Relaxed structures: MoPt3

In MoPt3, every Mo atom was replaced by W or Re. Each began in the structure of MoPt3, and the atoms and the lattice relaxed within its symmetry.

MoPt3 (I4/mmm), relaxed in optB86b-vdW (VASP):
{"group": "I4/mmm", "cell": {"a": 3.89, "c": 8.053}, "sites": [["Mo", "2a", 0, 0, 0], ["Pt", "2b", 0, 0, 0.5], ["Pt", "4d", 0, 0.5, 0.25]]}

MoPt3 (I4/mmm), relaxed in rMS-RPBEl (VASP):
{"group": "I4/mmm", "cell": {"a": 3.862, "c": 8.011}, "sites": [["Mo", "2a", 0, 0, 0], ["Pt", "2b", 0, 0, 0.5], ["Pt", "4d", 0, 0.5, 0.25]]}

MoPt3 (I4/mmm), relaxed in r2SCAN+SOC (our DFT code):
{"group": "I4/mmm", "cell": {"a": 3.882, "c": 8.039}, "sites": [["Mo", "2a", 0, 0, 0], ["Pt", "2b", 0, 0, 0.5], ["Pt", "4d", 0, 0.5, 0.25]]}

MoPt3 (I4/mmm), relaxed in HSE06 (our DFT code):
{"group": "I4/mmm", "cell": {"a": 3.857, "c": 8.045}, "sites": [["Mo", "2a", 0, 0, 0], ["Pt", "2b", 0, 0, 0.5], ["Pt", "4d", 0, 0.5, 0.25]]}

MoPt3 (I4/mmm), relaxed in HISS (our DFT code):
{"group": "I4/mmm", "cell": {"a": 3.838, "c": 8.052}, "sites": [["Mo", "2a", 0, 0, 0], ["Pt", "2b", 0, 0, 0.5], ["Pt", "4d", 0, 0.5, 0.25]]}

MoPt3 (I4/mmm), relaxed in LDA (SIESTA):
{"group": "I4/mmm", "cell": {"a": 3.843, "c": 7.943}, "sites": [["Mo", "2a", 0, 0, 0], ["Pt", "2b", 0, 0, 0.5], ["Pt", "4d", 0, 0.5, 0.25]]}

WPt3 (I4/mmm), relaxed in rMS-RPBEl (VASP):
{"group": "I4/mmm", "cell": {"a": 3.874, "c": 7.986}, "sites": [["Pt", "2b", 0, 0, 0.5], ["Pt", "4d", 0, 0.5, 0.25], ["W", "2a", 0, 0, 0]]}

WPt3 (I4/mmm), relaxed in HISS (our DFT code):
{"group": "I4/mmm", "cell": {"a": 3.862, "c": 7.984}, "sites": [["Pt", "2b", 0, 0, 0.5], ["Pt", "4d", 0, 0.5, 0.25], ["W", "2a", 0, 0, 0]]}

WPt3 (I4/mmm), relaxed in LDA (SIESTA):
{"group": "I4/mmm", "cell": {"a": 3.851, "c": 7.938}, "sites": [["Pt", "2b", 0, 0, 0.5], ["Pt", "4d", 0, 0.5, 0.25], ["W", "2a", 0, 0, 0]]}

RePt3 (I4/mmm), relaxed in PBEsol (our DFT code):
{"group": "I4/mmm", "cell": {"a": 3.864, "c": 7.899}, "sites": [["Pt", "2b", 0, 0, 0.5], ["Pt", "4d", 0, 0.5, 0.25], ["Re", "2a", 0, 0, 0]]}

RePt3 (I4/mmm), relaxed in optB86b-vdW (VASP):
{"group": "I4/mmm", "cell": {"a": 3.891, "c": 7.957}, "sites": [["Pt", "2b", 0, 0, 0.5], ["Pt", "4d", 0, 0.5, 0.25], ["Re", "2a", 0, 0, 0]]}

RePt3 (I4/mmm), relaxed in r2SCAN+SOC (our DFT code):
{"group": "I4/mmm", "cell": {"a": 3.878, "c": 7.943}, "sites": [["Pt", "2b", 0, 0, 0.5], ["Pt", "4d", 0, 0.5, 0.25], ["Re", "2a", 0, 0, 0]]}

RePt3 (I4/mmm), relaxed in HSE06 (our DFT code):
{"group": "I4/mmm", "cell": {"a": 3.858, "c": 7.93}, "sites": [["Pt", "2b", 0, 0, 0.5], ["Pt", "4d", 0, 0.5, 0.25], ["Re", "2a", 0, 0, 0]]}

RePt3 (I4/mmm), relaxed in HISS (our DFT code):
{"group": "I4/mmm", "cell": {"a": 3.842, "c": 7.914}, "sites": [["Pt", "2b", 0, 0, 0.5], ["Pt", "4d", 0, 0.5, 0.25], ["Re", "2a", 0, 0, 0]]}

RePt3 (I4/mmm), relaxed in LDA (SIESTA):
{"group": "I4/mmm", "cell": {"a": 3.838, "c": 7.856}, "sites": [["Pt", "2b", 0, 0, 0.5], ["Pt", "4d", 0, 0.5, 0.25], ["Re", "2a", 0, 0, 0]]}
